Relaxed structures: Ti3Ir

One point defect at a time was put into Ti3Ir: Ti vacancy; Ir vacancy; Ti-on-Ir antisite. The perfect cell has 32 atoms. Its lattice was held, and the atoms relaxed.

A neutral Ti vacancy in Ti3Ir (Pm-3n), 32-atom cell, relaxed in r2SCAN (VASP):
{"group": "I-4m2", "cell": {"a": 10.0, "c": 10.0}, "sites": [["Ir", "8i", 0, 0.2448, 0.6296], ["Ir", "8i", 0, 0.2527, 0.1205], ["Ti", "2b", 0, 0, 0.5], ["Ti", "2c", 0, 0.5, 0.25], ["Ti", "2d", 0, 0.5, 0.75], ["Ti", "4e", 0, 0, 0.2082], ["Ti", "4f", 0, 0.5, 0.0023], ["Ti", "16j", 0.1228, 0.241, 0.3695], ["Ti", "16j", 0.1281, 0.2577, 0.8795]]}

A neutral Ti vacancy in Ti3Ir (Pm-3n), 32-atom cell, relaxed in PBE (VASP):
{"group": "I-4m2", "cell": {"a": 10.023, "c": 10.023}, "sites": [["Ir", "8i", 0, 0.2453, 0.6289], ["Ir", "8i", 0, 0.2524, 0.1213], ["Ti", "2b", 0, 0, 0.5], ["Ti", "2c", 0, 0.5, 0.25], ["Ti", "2d", 0, 0.5, 0.75], ["Ti", "4e", 0, 0, 0.2088], ["Ti", "4f", 0, 0.5, 0.003], ["Ti", "16j", 0.1233, 0.2415, 0.3701], ["Ti", "16j", 0.1276, 0.2575, 0.8791]]}

A neutral Ir vacancy in Ti3Ir (Pm-3n), 32-atom cell, relaxed in r2SCAN (VASP):
{"group": "Im-3", "cell": {"a": 10.0}, "sites": [["Ir", "6b", 0, 0, 0.5], ["Ir", "8c", 0.25, 0.25, 0.25], ["Ti", "24g", 0, 0.2531, 0.3719], ["Ti", "24g", 0, 0.2581, 0.1242]]}

A neutral Ir vacancy in Ti3Ir (Pm-3n), 32-atom cell, relaxed in PBE (VASP):
{"group": "Im-3", "cell": {"a": 10.023}, "sites": [["Ir", "6b", 0, 0, 0.5], ["Ir", "8c", 0.25, 0.25, 0.25], ["Ti", "24g", 0, 0.2527, 0.3725], ["Ti", "24g", 0, 0.2576, 0.1243]]}

A neutral Ti-on-Ir antisite in Ti3Ir (Pm-3n), 32-atom cell, relaxed in r2SCAN (VASP):
{"group": "Im-3", "cell": {"a": 10.0}, "sites": [["Ir", "6b", 0, 0, 0.5], ["Ir", "8c", 0.25, 0.25, 0.25], ["Ti", "2a", 0, 0, 0], ["Ti", "24g", 0, 0.2518, 0.3746], ["Ti", "24g", 0, 0.2572, 0.1272]]}

A neutral Ti-on-Ir antisite in Ti3Ir (Pm-3n), 32-atom cell, relaxed in PBE (VASP):
{"group": "Im-3", "cell": {"a": 10.023}, "sites": [["Ir", "6b", 0, 0, 0.5], ["Ir", "8c", 0.25, 0.25, 0.25], ["Ti", "2a", 0, 0, 0], ["Ti", "24g", 0, 0.2513, 0.3752], ["Ti", "24g", 0, 0.2565, 0.127]]}
